Crystal record: Al2Ga3N3As2 (C2)

This crystal was built from Al5P3As2 (C2; itself made from AlP by substitution) by replacing P by N, then replacing 60% of the Al by Ga in an ordered pattern.

Method
The geometry is from HSE06 (VASP, 520 eV cutoff) under symmetry constraints. Values from r2SCAN (VASP) and the machine-learned potential PET-OMat-S+D3(BJ) follow a separate relaxation.

Computing times, on virtual CPUs of a shared Intel Xeon server
Method | k-points | One run
HSE06 (VASP) | 3×3×2 | 4.7 min on 8 CPUs
r2SCAN (VASP) | 7×7×5 | 4.1 min on 6 CPUs
MS2 (VASP) | 7×7×5 | 4.8 min on 4 CPUs
PBE0 (VASP) | 3×3×2 | 3.3 min on 8 CPUs
PET-OMat-S+D3(BJ) | n/a | under 1 s on 1 CPU
One run is the wall time to compute the 10-atom cell from scratch, at fixed geometry with those k-points, plus any analysis of its bands, orbitals and charges, which differs between methods. Semilocal runs correct the energies, forces and stresses of HSE06 (VASP) and PBE0 (VASP) for a coarse k-mesh, and a single run's time leaves them out.

The HSE06 k-mesh is coarse, which can put its gap about 0.05 eV off.

Structure
The crystal is monoclinic (C2). Its primitive cell in extended XYZ format, in Å:
10
Lattice="5.3952 -2.4537 0.0102 5.3952 2.4537 0.0102 -5.3843 0 5.5221" pbc="T T T"
Al 6.427 0.295 3.078
Al -1.021 0.295 2.464
Ga 3.404 0.463 4.13
Ga 5.395 0.965 0.01
Ga 2.002 0.463 1.413
N 4.932 -0.752 3.711
N 0.474 -0.752 1.831
N 2.703 1.756 2.771
As 1.555 -0.753 4.942
As 3.851 -0.753 0.601

Properties
Property | HSE06 | r2SCAN | PET-OMat-S+D3(BJ)
Band gap (eV) | 2.03 | 1.55 | n/a
Formation energy (eV/atom) | −0.587 | −0.650 | −0.552
Volume per atom (Å³) | 14.65 | 14.71 | 14.71
Bulk modulus (GPa) | n/a | n/a | 120
Harmonic-mean electron mass (m_e) | n/a | 0.147 | n/a

In HSE06 the gap is indirect. PBE0 typically makes a semiconductor's gap 0.5 eV too wide. The hybrid PBE0 in the program VASP disagrees on the band gap, giving 2.71 eV. PBEsol in the program VASP disagrees on the band gap, giving 1.04 eV.

Stability
At 0 K, PET-OMat-S+D3(BJ) finds no imaginary vibration in a supercell of 80 atoms. Its HSE06 energy of mixing from Al5N3As2 and Ga5N3As2 in the C2 structure is −36 meV/atom.